Relaxed structures: HfSnO4

In HfSnO4, every O atom was replaced by S or Se. Each began in the structure of HfSnO4, and the atoms and the lattice relaxed within its symmetry.

HfSnSe4 (R-3m), unstable to distortion according to a learned potential, relaxed in PBEsol (VASP):
{"group": "R-3m", "cell": {"a": 4.55, "c": 24.009}, "sites": [["Hf", "3a", 0, 0, 0], ["Se", "6c", 0, 0, 0.1132], ["Se", "6c", 0, 0, 0.3007], ["Sn", "3b", 0, 0, 0.5]]}
